Relaxed structures: Cs2KRbS6

Films of Cs2KRbS6 with (010) faces were cut to different thicknesses. Each has the bulk's composition, and bare surfaces. Indices refer to the conventional cell of the ordered crystal (Cm). The in-plane lattice was held at the bulk's, and all atoms relaxed.

The (010) surface of Cs2KRbS6 (Cm), 7.6 Å film, relaxed in PBEsol (VASP):
20
Lattice="7.7498 -0.0002 0 -0.058 10.2374 0 0 0 20.1445" pbc="T T F"
S 1.251 3.245 6.643
S 4.946 6.918 6.737
Rb 0.173 6.002 8.021
K 3.944 4.285 8.131
Cs 2.498 0.583 8.194
Cs 6.301 9.617 8.223
S 0.07 2.839 8.278
S 3.832 7.369 8.41
S 1.208 3.338 9.97
S 5.078 1.872 10.063
S 5.049 6.991 10.082
S 1.179 8.456 10.174
S 3.861 2.25 11.734
Cs 6.33 4.498 11.921
S 0.041 7.958 11.866
Cs 2.469 5.702 11.95
K 3.915 9.404 12.013
Rb 0.202 0.883 12.123
S 4.975 1.799 13.407
S 1.222 8.364 13.502

The (010) surface of Cs2KRbS6 (Cm), 11.4 Å film, relaxed in PBEsol (VASP):
30
Lattice="7.7498 -0.0002 0 -0.058 10.2374 0 0 0 23.9595" pbc="T T F"
S 1.299 3.21 6.591
S 4.965 6.961 6.647
Rb 0.191 6.002 7.988
K 3.978 4.298 8.149
Cs 2.496 0.564 8.229
S 0.122 2.829 8.234
S 3.857 7.386 8.327
Cs 6.279 9.627 8.263
S 1.241 3.4 9.905
S 5.044 6.903 9.98
S 4.987 1.729 10.313
S 1.103 8.502 10.319
Rb 0.244 1.054 11.98
S 3.785 2.132 11.98
Cs 6.318 4.466 11.98
Cs 2.414 5.777 11.98
S 7.645 8.093 11.98
K 4.043 9.214 11.98
S 4.987 1.729 13.647
S 1.103 8.502 13.64
S 5.044 6.903 13.98
S 1.241 3.4 14.055
S 3.857 7.386 15.632
Cs 2.496 0.564 15.731
S 0.122 2.829 15.725
Cs 6.279 9.627 15.696
K 3.978 4.298 15.81
Rb 0.191 6.002 15.971
S 4.965 6.961 17.312
S 1.299 3.21 17.369

The (010) surface of Cs2KRbS6 (Cm), 15.3 Å film, relaxed in PBEsol (VASP):
40
Lattice="7.7498 -0.0002 0 -0.058 10.2374 0 0 0 27.7746" pbc="T T F"
S 1.297 3.207 6.592
S 4.954 6.958 6.664
Rb 0.19 5.996 7.978
Cs 2.517 0.572 8.216
S 0.122 2.827 8.236
K 3.977 4.297 8.154
S 3.853 7.383 8.349
Cs 6.296 9.616 8.252
S 1.235 3.418 9.905
S 5.049 6.896 9.997
S 5.029 1.77 10.243
S 1.139 8.479 10.26
S 3.811 2.131 11.904
S 7.685 8.091 11.923
Rb 0.262 1.066 11.983
Cs 6.303 4.481 12.003
Cs 2.409 5.755 11.995
K 4.068 9.194 12.027
S 4.977 1.692 13.578
S 1.125 8.543 13.574
S 1.154 3.424 14.201
S 4.948 6.811 14.197
K 4.097 4.076 15.748
Cs 2.438 0.637 15.78
Rb 0.233 6.185 15.792
Cs 6.274 9.6 15.772
S 7.714 2.972 15.852
S 3.782 7.25 15.87
S 1.168 3.36 17.515
S 5 6.889 17.531
S 5.078 1.777 17.778
S 1.206 8.537 17.87
S 3.882 2.264 19.426
Cs 6.325 4.497 19.523
S 0.093 7.945 19.538
Cs 2.488 5.69 19.558
K 3.948 9.416 19.621
Rb 0.219 0.877 19.797
S 4.983 1.839 21.11
S 1.268 8.326 21.182
